LiSbSeS (Pm)

LiSbSeS was modelled from LiSbS2 (P-1; itself made from LiAsSe2 by substitution) by replacing 50% of the S by Se in an ordered pattern.

Our DFT code relaxed the cell in PBE, with our DFT code's soft PAW datasets, plane waves to 420 eV, Gaussian smearing of 0.02 eV. That geometry also served for G0W0@PBE (VASP). A copy was also relaxed with the machine-learned potential PET-OMat-S and r2SCAN (our DFT code).

Computing times, on virtual CPUs of a shared Intel Xeon (Granite Rapids) server
Method | k-points | One run
PBE (our DFT code) | 4×4×4 | 64 s on 1 CPU
r2SCAN (our DFT code) | 4×4×4 | 65 s on 1 CPU
HSE06 (VASP) | 3×3×2 | not given
G0W0@PBE (VASP) | 2×2×2 | not given
PET-OMat-S | n/a | under 1 s on 1 CPU
One run is the wall time to compute the 8-atom cell from scratch, at fixed geometry with those k-points, plus any analysis of its bands, orbitals and charges, which differs between methods.

The G0W0@PBE k-mesh misses a band edge, which was reached by a step of 0.36 eV along the PBE bands. The formation energy's elemental references include the S8 molecule.

The crystal is monoclinic (Pm). Its primitive cell in extended XYZ format, in Å:
8
Lattice="5.7482 0.003 0.1232 0.0013 5.6391 -0.198 0.1389 0.2049 5.8362" pbc="T T T"
Li 1.763 4.435 5.713
Li 4.434 1.614 5.806
Se 1.419 4.334 2.835
Se 1.554 1.615 5.814
S 4.52 1.516 3.012
S 4.369 4.434 5.7
Sb 4.494 4.35 3.321
Sb 1.28 1.5 2.516

Band gap (eV): G0W0@PBE gives 0.36
Formation energy (eV/atom): PBE gives −0.630, PET-OMat-S gives −0.632, r2SCAN gives −0.725
Volume per atom (Å³): PBE gives 23.66, PET-OMat-S gives 23.28, r2SCAN gives 23.59

Local-orbital PW91 in the program SIESTA disagrees on the band gap, giving 0.00 eV.

At 0 K, PBE finds it unstable, with imaginary vibration at the zone centre (down to 93i cm⁻¹).